Monoclinic InAuS3 from first principles

The starting structure is that of Au2O3 (Fdd2), with O replaced by S and half of the Au replaced by In in one ordered arrangement.

How was it computed?
VASP relaxed the cell in PBEsol, with PBE PAW potentials (S, In_d, Au), a 450 eV cutoff, Gaussian smearing of 0.02 eV. That geometry also served for the hybrid HSE06@PBE (GPAW). A copy was also relaxed with the machine-learned potential PET-MAD-S 1.6.

Computing times, on virtual CPUs of a shared server
Method | k-points | One run
PBEsol (VASP) | 6×6×4 | not given
HSE06@PBE (GPAW) | 3×3×3 | 3.8 min on 4 CPUs
PET-MAD-S 1.6 | n/a | under 1 s on 1 CPU
One run is the wall time to compute the 10-atom cell from scratch, at fixed geometry with those k-points, plus any analysis of its bands, orbitals and charges, which differs between methods.

The HSE06@PBE k-mesh misses a band edge, which was reached by a step of 0.13 eV along the PBEsol bands. The formation energy's elemental references include the S8 molecule.

Where are the atoms?
The crystal is monoclinic, Cc (No. 9), with a = 5.903 Å, b = 12.623 Å, c = 6.412 Å, β = 103.8°. Its sites are S 4a (0.064, 0.6257, 0.484), 4a (0.063, 0.6994, 0.002), 4a (0.019, 0.0414, 0.991); In 4a (0.384, 0.2908, 0.280); Au 4a (0.289, 0.5804, 0.242). In has 5 S at 2.54 to 2.63 Å; Au has 4 S at 2.33 to 2.39 Å.

What is known of its stability?
At 0 K, PET-MAD-S 1.6 finds no imaginary vibration in a supercell of 80 atoms.

What does the calculation predict?
Property | Method and value
Band gap (eV) | PBEsol gives 1.25, HSE06@PBE gives 2.07
Formation energy (eV/atom) | PBEsol gives −0.270, PET-MAD-S 1.6 gives −0.374
Volume per atom (Å³) | PBEsol gives 23.20, PET-MAD-S 1.6 gives 24.17
Bulk modulus (GPa) | PET-MAD-S 1.6 gives 24
Harmonic-mean electron mass (m_e) | PBEsol gives 0.712

In PBEsol the gap is indirect; the valence edge is mainly S p; the conduction edge is mainly S p and Au d.